Relaxed structures: Sn2Si3Ge5

Shear strain was applied to Sn2Si3Ge5 between [010] and [001]. The strain is the decrease of the right angle between them, in hundredths of a radian. Indices refer to the conventional cell of the ordered crystal (Cm). On the cubic axes of the simpler crystal in which Si and Sn aren't told apart, [001] is of the type <433> and [010] is of the type <110>. Only the atoms relaxed in the strained cells.

Sn2Si3Ge5 (R3m), relaxed in PBEsol (GPAW):
{"group": "R3m", "cell": {"a": 4.084, "c": 50.108}, "sites": [["Ge", "3a", 0, 0, 0.05], ["Ge", "3a", 0, 0, 0.2477], ["Ge", "3a", 0, 0, 0.4457], ["Ge", "3a", 0, 0, 0.6539], ["Ge", "3a", 0, 0, 0.8519], ["Si", "3a", 0, 0, 0.0018], ["Si", "3a", 0, 0, 0.2], ["Si", "3a", 0, 0, 0.398], ["Sn", "3a", 0, 0, 0.6012], ["Sn", "3a", 0, 0, 0.7992]]}

Sn2Si3Ge5 (R3m), +2.25% shear strain between [010] and [001], relaxed in PBEsol (GPAW):
10
Lattice="-2.049 -0.5197 3.5039 2.0379 -0.4736 3.5039 0.1892 16.8697 -0.0114" pbc="T T T"
Ge 0.069 7.344 1.033
Sn 0.134 9.959 1.398
Ge -0.016 0.299 2.425
Sn 0.047 2.914 2.791
Si 2.217 16.304 3.48
Ge 0.123 10.627 3.876
Si 0.156 12.998 4.209
Ge 0.035 3.583 5.269
Si 0.063 5.953 5.602
Ge 0.15 13.393 6.647

Sn2Si3Ge5 (R3m), +4.5% shear strain between [010] and [001], relaxed in PBEsol (GPAW):
10
Lattice="-2.0546 -0.5427 3.5039 2.0324 -0.4505 3.5039 0.3785 16.8697 -0.0114" pbc="T T T"
Ge 0.14 7.344 1.033
Sn 0.268 9.958 1.399
Ge -0.033 0.3 2.425
Sn 0.094 2.913 2.791
Si 2.389 16.327 3.48
Ge 0.246 10.628 3.876
Si 0.311 12.998 4.209
Ge 0.072 3.583 5.269
Si 0.128 5.953 5.602
Ge 0.3 13.393 6.647

Sn2Si3Ge5 (R3m), +6.75% shear strain between [010] and [001], relaxed in PBEsol (GPAW) (doubtful):
10
Lattice="-2.0601 -0.5658 3.504 2.0269 -0.4274 3.5039 0.5677 16.8697 -0.0114" pbc="T T T"
Ge 0.211 7.344 1.031
Sn 0.401 9.955 1.399
Ge -0.051 0.299 2.422
Sn 0.141 2.91 2.794
Si 2.56 16.35 3.478
Ge 0.37 10.629 3.877
Si 0.465 12.999 4.21
Ge 0.11 3.585 5.271
Si 0.192 5.954 5.601
Ge 0.449 13.394 6.648
